Relaxed structures: AuCu3

In AuCu3, one Au atom in 8 was replaced by Zr, Hf or Re. All runs used one cell of 32 atoms, in which the atoms and the lattice relaxed.

Zr substituting for Au in AuCu3 (Pm-3m), 1 in 8, relaxed in r2SCAN:
{"group": "Pm-3m", "cell": {"a": 7.499}, "sites": [["Au", "1b", 0.5, 0.5, 0.5], ["Au", "3c", 0, 0.5, 0.5], ["Au", "3d", 0, 0, 0.5], ["Cu", "12i", 0, 0.2524, 0.2524], ["Cu", "12j", 0.2509, 0.2509, 0.5], ["Zr", "1a", 0, 0, 0]]}

Zr substituting for Au in AuCu3 (Pm-3m), 1 in 8, relaxed in PBEsol:
{"group": "Pm-3m", "cell": {"a": 7.457}, "sites": [["Au", "1b", 0.5, 0.5, 0.5], ["Au", "3c", 0, 0.5, 0.5], ["Au", "3d", 0, 0, 0.5], ["Cu", "12i", 0, 0.2523, 0.2523], ["Cu", "12j", 0.2508, 0.2508, 0.5], ["Zr", "1a", 0, 0, 0]]}

Zr substituting for Au in AuCu3 (Pm-3m), 1 in 8, relaxed in r2SCAN+SOC:
{"group": "Pm-3m", "cell": {"a": 7.491}, "sites": [["Au", "1b", 0.5, 0.5, 0.5], ["Au", "3c", 0, 0.5, 0.5], ["Au", "3d", 0, 0, 0.5], ["Cu", "12i", 0, 0.2526, 0.2526], ["Cu", "12j", 0.2509, 0.2509, 0.5], ["Zr", "1a", 0, 0, 0]]}

Zr substituting for Au in AuCu3 (Pm-3m), 1 in 8, relaxed in HSE06:
{"group": "Pm-3m", "cell": {"a": 7.572}, "sites": [["Au", "1b", 0.5, 0.5, 0.5], ["Au", "3c", 0, 0.5, 0.5], ["Au", "3d", 0, 0, 0.5], ["Cu", "12i", 0, 0.2526, 0.2526], ["Cu", "12j", 0.2508, 0.2508, 0.5], ["Zr", "1a", 0, 0, 0]]}

Hf substituting for Au in AuCu3 (Pm-3m), 1 in 8, relaxed in r2SCAN:
{"group": "Pm-3m", "cell": {"a": 7.492}, "sites": [["Au", "1b", 0.5, 0.5, 0.5], ["Au", "3c", 0, 0.5, 0.5], ["Au", "3d", 0, 0, 0.5], ["Cu", "12i", 0, 0.2514, 0.2514], ["Cu", "12j", 0.2508, 0.2508, 0.5], ["Hf", "1a", 0, 0, 0]]}

Hf substituting for Au in AuCu3 (Pm-3m), 1 in 8, relaxed in PBEsol:
{"group": "Pm-3m", "cell": {"a": 7.451}, "sites": [["Au", "1b", 0.5, 0.5, 0.5], ["Au", "3c", 0, 0.5, 0.5], ["Au", "3d", 0, 0, 0.5], ["Cu", "12i", 0, 0.2515, 0.2515], ["Cu", "12j", 0.2508, 0.2508, 0.5], ["Hf", "1a", 0, 0, 0]]}

Hf substituting for Au in AuCu3 (Pm-3m), 1 in 8, relaxed in r2SCAN+SOC:
{"group": "Pm-3m", "cell": {"a": 7.484}, "sites": [["Au", "1b", 0.5, 0.5, 0.5], ["Au", "3c", 0, 0.5, 0.5], ["Au", "3d", 0, 0, 0.5], ["Cu", "12i", 0, 0.2515, 0.2515], ["Cu", "12j", 0.2508, 0.2508, 0.5], ["Hf", "1a", 0, 0, 0]]}

Hf substituting for Au in AuCu3 (Pm-3m), 1 in 8, relaxed in HSE06:
{"group": "Pm-3m", "cell": {"a": 7.567}, "sites": [["Au", "1b", 0.5, 0.5, 0.5], ["Au", "3c", 0, 0.5, 0.5], ["Au", "3d", 0, 0, 0.5], ["Cu", "12i", 0, 0.2519, 0.2519], ["Cu", "12j", 0.2509, 0.2509, 0.5], ["Hf", "1a", 0, 0, 0]]}

Re substituting for Au in AuCu3 (Pm-3m), 1 in 8, relaxed in r2SCAN:
{"group": "Pm-3m", "cell": {"a": 7.453}, "sites": [["Au", "1b", 0.5, 0.5, 0.5], ["Au", "3c", 0, 0.5, 0.5], ["Au", "3d", 0, 0, 0.5], ["Cu", "12i", 0, 0.2461, 0.2461], ["Cu", "12j", 0.2496, 0.2496, 0.5], ["Re", "1a", 0, 0, 0]]}

Re substituting for Au in AuCu3 (Pm-3m), 1 in 8, relaxed in PBEsol:
{"group": "Pm-3m", "cell": {"a": 7.413}, "sites": [["Au", "1b", 0.5, 0.5, 0.5], ["Au", "3c", 0, 0.5, 0.5], ["Au", "3d", 0, 0, 0.5], ["Cu", "12i", 0, 0.2464, 0.2464], ["Cu", "12j", 0.2496, 0.2496, 0.5], ["Re", "1a", 0, 0, 0]]}

Re substituting for Au in AuCu3 (Pm-3m), 1 in 8, relaxed in r2SCAN+SOC:
{"group": "Pm-3m", "cell": {"a": 7.445}, "sites": [["Au", "1b", 0.5, 0.5, 0.5], ["Au", "3c", 0, 0.5, 0.5], ["Au", "3d", 0, 0, 0.5], ["Cu", "12i", 0, 0.2465, 0.2465], ["Cu", "12j", 0.2497, 0.2497, 0.5], ["Re", "1a", 0, 0, 0]]}

Re substituting for Au in AuCu3 (Pm-3m), 1 in 8, relaxed in HSE06:
{"group": "Pm-3m", "cell": {"a": 7.519}, "sites": [["Au", "1b", 0.5, 0.5, 0.5], ["Au", "3c", 0, 0.5, 0.5], ["Au", "3d", 0, 0, 0.5], ["Cu", "12i", 0, 0.246, 0.246], ["Cu", "12j", 0.2493, 0.2493, 0.5], ["Re", "1a", 0, 0, 0]]}
